MoNbO4 (P-421m)

This crystal was derived from MoVO4 (P-421m; itself made from VO2 by substitution) by replacing V by Ta, then replacing Ta by Nb.

Structure relaxed by LDA in the program VASP. Also run on that structure: r2SCAN (VASP). Relaxed separately: the machine-learned potential CHGNet 0.3.0.

Computing times, on virtual CPUs of a shared server
Method | k-points | One run
LDA (VASP) | 6×6×6 | 2.8 min on 2 CPUs
r2SCAN (VASP) | 6×6×6 | 4.4 min on 4 CPUs
CHGNet 0.3.0 | n/a | under 1 s on 1 CPU
One run is the wall time to compute the 12-atom cell from scratch, at fixed geometry with those k-points, plus any analysis of its bands, orbitals and charges, which differs between methods.

The density of states is a broadened average over interpolated bands, and can be 20% or more from the value at the Fermi level itself. The k-mesh alone can make changes of about 3% in the density of states, so its trend here is hardly resolved.

{"space_group": "P-421m (No. 113)", "abc_angstrom": [4.867, 4.867, 5.612], "angles": [90, 90, 90], "sites": [["O", "4e", 0.2809, 0.2191, 0.3838], ["O", "4e", 0.2076, 0.7076, 0.1255], ["Nb", "2c", 0.5, 0, 0.1417], ["Mo", "2c", 0, 0.5, 0.3871]]}

Formation energy (eV/atom): LDA gives −2.661
Volume per atom (Å³): LDA gives 11.08, CHGNet 0.3.0 gives 12.52
Bulk modulus (GPa): CHGNet 0.3.0 gives 172
Density of states within 0.4 eV of E_F (states/eV per atom): LDA gives 0.41, r2SCAN gives 0.36

It has no band gap in LDA, and the states at the Fermi level are mainly Mo d and Nb d.

At 0 K, CHGNet 0.3.0 finds no imaginary vibration in a supercell of 48 atoms.